Crystal record: Mn3NiN (P-4m2)

The starting structure is Materials Project mp-20362.

VASP relaxed the cell in PBEsol, with PBE PAW potentials (N, Mn_pv, Ni), a 520 eV cutoff, Gaussian smearing of 0.1 eV. That geometry also served for rSCAN (VASP).

Computing times, on virtual CPUs of a shared server
Method | k-points | One run
PBEsol (VASP) | 8×8×4 | 2.2 min on 4 CPUs
rSCAN (VASP) | 8×8×4 | 6.9 min on 6 CPUs
One run is the wall time to compute the 10-atom cell from scratch, at fixed geometry with those k-points, plus any analysis of its bands, orbitals and charges, which differs between methods.

A machine-learned potential finds that this structure, once disturbed, distorts and gains at least 13 meV per atom. The density of states is a broadened average over interpolated bands, and can be 20% or more from the value at the Fermi level itself. The formation energy's elemental references include antiferromagnetic fcc Mn. Bulk Mn3NiN was computed with one antiparallel order, which can lower its symmetry. At its relaxed geometry under PBEsol, the parallel order ends about 155 meV per magnetic atom higher, and no other order was tried.

Property | PBEsol | rSCAN
Formation energy (eV/atom) | −0.272 | n/a
Volume per atom (Å³) | 10.46 | n/a
Density of states within 0.4 eV of E_F (states/eV per atom) | 0.93 | 0.50

It has no band gap in PBEsol, and the states at the Fermi level are mainly Mn d and Ni d.

A sample of this composition has been made, with a cell that fits Pm-3m (Boldrin et al., 2018).

The machine-learned potential SevenNet-l3i5 relaxes the crystal into a higher symmetry, or very nearly so.

data_Mn3NiN
_symmetry_space_group_name_H-M 'P-4m2'
_symmetry_Int_Tables_number 115
_cell_length_a 3.75
_cell_length_b 3.75
_cell_length_c 3.721
_cell_angle_alpha 90
_cell_angle_beta 90
_cell_angle_gamma 90
loop_
_atom_site_label
_atom_site_fract_x
_atom_site_fract_y
_atom_site_fract_z
N1 0.5 0.5 0.5
Mn1 0 0.5 0.4671
Mn2 0.5 0.5 0
Ni1 0 0 0